Relaxed structures: Pd2Sn

One point defect at a time was put into Pd2Sn: Pd vacancy (13-fold site); Pd vacancy (12-fold site); Sn vacancy (9-fold site). The perfect cell has 27 atoms. Its lattice was held, and the atoms relaxed.

A neutral Pd vacancy (13-fold site) in Pd2Sn (P-62m), 27-atom cell, relaxed in r2SCAN:
{"group": "Amm2", "cell": {"a": 9.667, "b": 12.821, "c": 7.402}, "sites": [["Pd", "2b", 0.5, 0, 0.7126], ["Pd", "4c", 0.16, 0, 0.708], ["Pd", "4c", 0.3347, 0, 0.3774], ["Pd", "4d", 0, 0.1889, 0.8136], ["Pd", "4e", 0.5, 0.145, 0.1424], ["Pd", "8f", 0.1667, 0.144, 0.1465], ["Pd", "8f", 0.3322, 0.1873, 0.8106], ["Sn", "2a", 0, 0, 0.0052], ["Sn", "4c", 0.3318, 0, 0], ["Sn", "4e", 0.5, 0.1667, 0.4982], ["Sn", "8f", 0.1655, 0.1662, 0.5002]]}

A neutral Pd vacancy (13-fold site) in Pd2Sn (P-62m), 27-atom cell, relaxed in PBEsol:
{"group": "Amm2", "cell": {"a": 9.508, "b": 12.781, "c": 7.379}, "sites": [["Pd", "2b", 0.5, 0, 0.7106], ["Pd", "4c", 0.1602, 0, 0.7075], ["Pd", "4c", 0.3351, 0, 0.3753], ["Pd", "4d", 0, 0.1879, 0.8147], ["Pd", "4e", 0.5, 0.146, 0.1434], ["Pd", "8f", 0.1671, 0.1455, 0.1466], ["Pd", "8f", 0.3323, 0.1864, 0.8113], ["Sn", "2a", 0, 0, 0.0074], ["Sn", "4c", 0.3321, 0, 0.0001], ["Sn", "4e", 0.5, 0.1667, 0.4983], ["Sn", "8f", 0.1654, 0.1655, 0.4996]]}

A neutral Pd vacancy (12-fold site) in Pd2Sn (P-62m), 27-atom cell, relaxed in r2SCAN:
{"group": "Amm2", "cell": {"a": 9.667, "b": 12.821, "c": 7.402}, "sites": [["Pd", "2a", 0, 0, 0.3741], ["Pd", "4c", 0.1588, 0, 0.7124], ["Pd", "4c", 0.3367, 0, 0.3782], ["Pd", "4d", 0, 0.1907, 0.8161], ["Pd", "4e", 0.5, 0.1454, 0.1443], ["Pd", "8f", 0.1729, 0.1441, 0.1438], ["Pd", "8f", 0.3385, 0.1858, 0.8099], ["Sn", "2a", 0, 0, 0.0073], ["Sn", "4c", 0.3391, 0, 0.9877], ["Sn", "4e", 0.5, 0.1604, 0.5066], ["Sn", "8f", 0.1677, 0.1659, 0.5013]]}

A neutral Pd vacancy (12-fold site) in Pd2Sn (P-62m), 27-atom cell, relaxed in PBEsol:
{"group": "Amm2", "cell": {"a": 9.508, "b": 12.781, "c": 7.379}, "sites": [["Pd", "2b", 0.5, 0, 0.3717], ["Pd", "4c", 0.1641, 0, 0.3746], ["Pd", "4c", 0.341, 0, 0.7097], ["Pd", "4d", 0, 0.1467, 0.146], ["Pd", "4e", 0.5, 0.1895, 0.8159], ["Pd", "8f", 0.1622, 0.1857, 0.8122], ["Pd", "8f", 0.328, 0.1451, 0.1443], ["Sn", "2b", 0.5, 0, 0.0058], ["Sn", "4c", 0.1609, 0, 0.9877], ["Sn", "4d", 0, 0.1588, 0.5087], ["Sn", "8f", 0.3324, 0.166, 0.5008]]}

A neutral Sn vacancy (9-fold site) in Pd2Sn (P-62m), 27-atom cell, relaxed in r2SCAN:
{"group": "P-62m", "cell": {"a": 7.402, "c": 9.667}, "sites": [["Pd", "3f", 0, 0.6224, 0], ["Pd", "3g", 0, 0.2793, 0.5], ["Pd", "6i", 0, 0.2785, 0.1505], ["Pd", "6i", 0, 0.6216, 0.3299], ["Sn", "2d", "1/3", "2/3", 0.5], ["Sn", "2e", 0, 0, 0.3183], ["Sn", "4h", "1/3", "2/3", 0.1643]]}

A neutral Sn vacancy (9-fold site) in Pd2Sn (P-62m), 27-atom cell, relaxed in PBEsol:
{"group": "P-62m", "cell": {"a": 7.379, "c": 9.508}, "sites": [["Pd", "3f", 0, 0.6255, 0], ["Pd", "3g", 0, 0.2815, 0.5], ["Pd", "6i", 0, 0.2806, 0.1509], ["Pd", "6i", 0, 0.6231, 0.3297], ["Sn", "2d", "1/3", "2/3", 0.5], ["Sn", "2e", 0, 0, 0.3183], ["Sn", "4h", "1/3", "2/3", 0.1646]]}
